Relaxed structures: BaAg2GeSSe3

In BaAg2GeSSe3, every Ge atom was replaced by Ti, Sn or Pb. Each began in the structure of BaAg2GeSSe3, and the atoms and the lattice relaxed within its symmetry.

BaAg2GeSSe3 (Cm), unstable to distortion according to a learned potential, relaxed in r2SCAN-L (VASP):
{"group": "Cm", "cell": {"a": 8.271, "b": 10.11, "c": 6.474, "beta": 129.32}, "sites": [["Ag", "4b", 0.4945, 0.2573, 0.9986], ["Ba", "2a", 0.008, 0.5, 0.5045], ["Ge", "2a", 0.0011, 0, 0.4845], ["S", "2a", 0.4735, 0.5, 0.1188], ["Se", "2a", 0.3554, 0, 0.8797], ["Se", "4b", 0.3429, 0.3068, 0.4935]]}

BaAg2TiSSe3 (Cm), unstable to distortion according to a learned potential, relaxed in PBEsol (GPAW):
{"group": "Cm", "cell": {"a": 8.333, "b": 9.917, "c": 6.414, "beta": 130.09}, "sites": [["Ag", "4b", 0.4923, 0.2573, 0.9994], ["Ba", "2a", 0.0099, 0.5, 0.5067], ["S", "2a", 0.4751, 0.5, 0.1089], ["Se", "2a", 0.362, 0, 0.8868], ["Se", "4b", 0.3399, 0.3035, 0.4945], ["Ti", "2a", 0.0015, 0, 0.4817]]}

BaAg2TiSSe3 (Cm), unstable to distortion according to a learned potential, relaxed in r2SCAN-L (VASP):
{"group": "Cm", "cell": {"a": 8.362, "b": 10.129, "c": 6.481, "beta": 129.51}, "sites": [["Ag", "4b", 0.4931, 0.2572, 0.9988], ["Ba", "2a", 0.0092, 0.5, 0.5065], ["S", "2a", 0.4756, 0.5, 0.1144], ["Se", "2a", 0.3578, 0, 0.8835], ["Se", "4b", 0.3413, 0.3054, 0.4933], ["Ti", "2a", 0.0016, 0, 0.4834]]}

BaAg2SnSSe3 (Cm), unstable to distortion according to a learned potential, relaxed in PBEsol (GPAW):
{"group": "Cm", "cell": {"a": 8.389, "b": 10.082, "c": 6.517, "beta": 129.73}, "sites": [["Ag", "4b", 0.0038, 0.2419, 0.9985], ["Ba", "2a", 0.4945, 0.5, 0.5027], ["S", "2a", 0.1223, 0, 0.0929], ["Se", "2a", 0.0198, 0.5, 0.9017], ["Se", "4b", 0.1653, 0.2951, 0.4963], ["Sn", "2a", 0.4842, 0, 0.485]]}

BaAg2SnSSe3 (Cm), unstable to distortion according to a learned potential, relaxed in r2SCAN-L (VASP):
{"group": "Cm", "cell": {"a": 8.399, "b": 10.29, "c": 6.611, "beta": 129.42}, "sites": [["Ag", "4b", 0.4942, 0.2578, 0.9968], ["Ba", "2a", 0.0087, 0.5, 0.5053], ["S", "2a", 0.4737, 0.5, 0.0996], ["Se", "2a", 0.3764, 0, 0.8991], ["Se", "4b", 0.3321, 0.2976, 0.4942], ["Sn", "2a", 0.0015, 0, 0.4861]]}

BaAg2PbSSe3 (Cm), relaxed in PBEsol (GPAW):
{"group": "Cm", "cell": {"a": 8.275, "b": 10.107, "c": 6.359, "beta": 126.98}, "sites": [["Ag", "4b", 0.0031, 0.2434, 0.0008], ["Ba", "2a", 0.4948, 0.5, 0.4976], ["Pb", "2a", 0.4756, 0, 0.4681], ["S", "2a", 0.0658, 0, 0.0588], ["Se", "2a", 0.498, 0, 0.9363], ["Se", "4b", 0.2094, 0.2793, 0.5048]]}

BaAg2PbSSe3 (Cm), relaxed in r2SCAN-L (VASP):
{"group": "Cm", "cell": {"a": 8.348, "b": 10.294, "c": 6.461, "beta": 126.91}, "sites": [["Ag", "4b", 0.0031, 0.2436, 0.0004], ["Ba", "2a", 0.4956, 0.5, 0.4993], ["Pb", "2a", 0.4756, 0, 0.4686], ["S", "2a", 0.0662, 0, 0.0598], ["Se", "2a", 0.0004, 0.5, 0.9351], ["Se", "4b", 0.2075, 0.2799, 0.5041]]}

BaAg2PbSSe3 (Cm), held on the lattice of BaAg2GeSSe3, relaxed in r2SCAN (VASP):
{"group": "Cm", "cell": {"a": 8.356, "b": 10.039, "c": 6.47, "beta": 129.73}, "sites": [["Ag", "4b", 0.4906, 0.2559, 0.9987], ["Ba", "2a", 0.0073, 0.5, 0.5012], ["Pb", "2a", 0.0025, 0, 0.4838], ["S", "2a", 0.496, 0.5, 0.0539], ["Se", "2a", 0.4381, 0, 0.9418], ["Se", "4b", 0.2939, 0.2774, 0.4969]]}

BaAg2PbSSe3 (Cm), held on the lattice of BaAg2GeSSe3, relaxed in PBEsol (GPAW):
{"group": "Cm", "cell": {"a": 8.288, "b": 9.901, "c": 6.419, "beta": 130.01}, "sites": [["Ag", "4b", 0.4877, 0.256, 0.9994], ["Ba", "2a", 0.0081, 0.5, 0.5], ["Pb", "2a", 0.0024, 0, 0.4817], ["S", "2a", 0.4987, 0.5, 0.0521], ["Se", "2a", 0.4428, 0, 0.9431], ["Se", "4b", 0.2927, 0.2757, 0.4981]]}

BaAg2PbSSe3 (Cm), held on the lattice of BaAg2GeSSe3, relaxed in r2SCAN-L (VASP):
{"group": "Cm", "cell": {"a": 8.271, "b": 10.11, "c": 6.474, "beta": 129.33}, "sites": [["Ag", "4b", 0.4896, 0.256, 0.9991], ["Ba", "2a", 0.0076, 0.5, 0.501], ["Pb", "2a", 0.0018, 0, 0.4818], ["S", "2a", 0.497, 0.5, 0.0508], ["Se", "2a", 0.4416, 0, 0.945], ["Se", "4b", 0.2928, 0.2755, 0.4975]]}
